Crystal record: Ti3Fe5RuSi2Ge (Cm)

This crystal was derived from TiFe2Si (Fm-3m) by replacing 16.7% of the Fe by Ru in an ordered pattern, then replacing 33.3% of the Si by Ge in an ordered pattern.

HSE06: hybrid DFT, gave the structure
r2SCAN: meta-GGA DFT, relaxed for itself
PET-OMat-S+D3(BJ): machine-learned potential, relaxed for itself
PBEsol: plane-wave DFT, relaxed for itself

Computing times, on virtual CPUs of a shared AMD EPYC server
Method | k-points | One run
HSE06 | 4×4×4 | 2 min on 2 CPUs
PBEsol | 7×7×7 | 2.7 min on 1 CPU
r2SCAN | 7×7×7 | 2 min on 2 CPUs
r2SCAN (second run) | 7×7×7 | 2.7 min on 1 CPU
DD-RSH-CAM | 4×4×4 | 97 s on 2 CPUs
PET-OMat-S+D3(BJ) | n/a | under 1 s on 1 CPU
One run is the wall time to compute the 12-atom cell from scratch, at fixed geometry with those k-points, plus any analysis of its bands, orbitals and charges, which differs between methods. One run of DD-RSH-CAM leaves out the run for its permittivity. Semilocal runs correct the energies, forces and stresses of HSE06 for a coarse k-mesh, and a single run's time leaves them out.

The properties listed below are for a state with no moment on Fe. The HSE06 k-mesh is coarse, which can put its gap about 0.05 eV off.

The crystal is monoclinic, Cm (No. 8), with a = 13.401 Å, b = 4.038 Å, c = 5.721 Å, β = 115.2°. Its sites are Ge 2a (0.3357, 0, 0.839); Si 2a (0.6666, 0, 0.161), 2a (0.9979, 0, 0.500); Ti 2a (0.9971, 0, 0.992), 2a (0.3365, 0, 0.332), 2a (0.6663, 0, 0.676); Ru 2a (0.1650, 0, 0.413); Fe 2a (0.5015, 0, 0.749), 2a (0.8335, 0, 0.088), 2a (0.5006, 0, 0.253), 2a (0.8344, 0, 0.579), 2a (0.1649, 0, 0.918).

At 0 K, PBEsol finds no imaginary vibration at the zone centre.

Property | HSE06 | r2SCAN | PET-OMat-S+D3(BJ) | PBEsol
Band gap (eV) | 1.68 | 0.60 | n/a | 0.20
Formation energy (eV/atom) | −0.371 | −0.506 | −0.733 | −0.726
Volume per atom (Å³) | 11.67 | 11.80 | 11.66 | 11.67
Bulk modulus (GPa) | 254 | 245 | 241 | 246
Harmonic-mean hole mass (m_e) | n/a | 0.40 | n/a | n/a
Shear modulus (GPa) | 175 | 156 | 147 | 145

In HSE06 the gap is indirect.